Relaxed structures: CdTi2SnO6

Shear strain was applied to CdTi2SnO6 between [0001] and [11-20]. The strain is the decrease of the right angle between them, in hundredths of a radian. Only the atoms relaxed in the strained cells.

CdTi2SnO6 (R3), +1.8% shear strain between [0001] and [11-20], relaxed in PBEsol (VASP):
10
Lattice="-5.1071 2.5889 1.5214 -5.1308 -0.0462 -3.0428 -5.1545 -2.6813 1.5214" pbc="T T T"
O -8.839 -1.083 -1.855
O -6.58 0.966 -1.709
O -6.628 -2.053 -0.038
Ti -13.042 -0.122 0.002
Sn -9.753 -0.083 -0.003
Cd -5.579 -0.063 -0.003
Ti -2.317 -0.016 -0.001
O -8.801 2.041 0.046
O -6.589 0.89 1.749
O -8.834 -1.168 1.813

CdTi2SnO6 (R3), +3.6% shear strain between [0001] and [11-20], relaxed in PBEsol (VASP):
10
Lattice="-5.0833 2.5428 1.5214 -5.1308 -0.0923 -3.0428 -5.1782 -2.7274 1.5214" pbc="T T T"
O -8.853 -1.149 -1.856
O -6.56 0.901 -1.715
O -6.657 -2.116 -0.035
Ti -13.042 -0.245 0.004
Sn -9.753 -0.166 -0.007
Cd -5.582 -0.128 -0.006
Ti -2.317 -0.033 -0.002
O -8.776 1.968 0.045
O -8.843 -1.238 1.819
O -6.578 0.82 1.752

CdTi2SnO6 (R3), +5.4% shear strain between [0001] and [11-20], relaxed in PBEsol (VASP):
10
Lattice="-5.0596 2.4966 1.5214 -5.1308 -0.1385 -3.0428 -5.2019 -2.7736 1.5214" pbc="T T T"
O -8.867 -1.215 -1.855
O -6.541 0.835 -1.721
O -6.685 -2.178 -0.032
Ti -13.041 -0.367 0.006
Sn -9.752 -0.248 -0.01
Cd -5.588 -0.193 -0.009
Ti -2.319 -0.049 -0.004
O -8.75 1.896 0.044
O -8.852 -1.307 1.825
O -6.567 0.75 1.756
